B12PbSi (P4/mmm)

The starting structure is that of B6Pb (Pm-3m), with half of the Pb replaced by Si in one ordered arrangement.

We optimised the atoms and lattice with plane-wave PBE in GPAW, keeping the symmetry. We then ran the hybrid HSE06 (VASP) and LAK (VASP) on the result. For comparison we relaxed it with the machine-learned potential PET-MAD-S 1.6.

Computing times, on virtual CPUs of a shared server
Method | k-points | One run
PBE (GPAW) | 6×6×3 | 58 s on 2 CPUs
LAK (VASP) | 6×6×3 | not given
HSE06 (VASP) | 3×3×2 | not given
PET-MAD-S 1.6 | n/a | under 1 s on 1 CPU
One run is the wall time to compute the 14-atom cell from scratch, at fixed geometry with those k-points, plus any analysis of its bands, orbitals and charges, which differs between methods.

A machine-learned potential finds that this structure, once disturbed, distorts and gains at least 88 meV per atom. The HSE06 k-mesh misses a band edge, which was reached by a step of 0.31 eV along the PBE bands. Spin-orbit coupling is left out of the properties listed below, though the crystal holds Pb.

The crystal is tetragonal, P4/mmm (No. 123), with a = 4.178 Å, c = 8.352 Å. Its sites are B 2h (1/2, 1/2, 0.099), 8t (0.202, 1/2, 0.246), 2h (1/2, 1/2, 0.397); Si 1a (0, 0, 0); Pb 1b (0, 0, 1/2).

Property | Method and value
Band gap (eV) | PBE gives 0.40, HSE06 gives 0.87, LAK gives 0.62
Formation energy (eV/atom) | PBE gives 0.291, PET-MAD-S 1.6 gives 0.297
Volume per atom (Å³) | PBE gives 10.41, PET-MAD-S 1.6 gives 10.17
Harmonic-mean electron mass (m_e) | PBE gives 0.299

In PBE the gap is direct; the valence edge is mainly B p.

At 0 K, PET-MAD-S 1.6 finds it unstable against strain. In PBE it is unstable against its elements.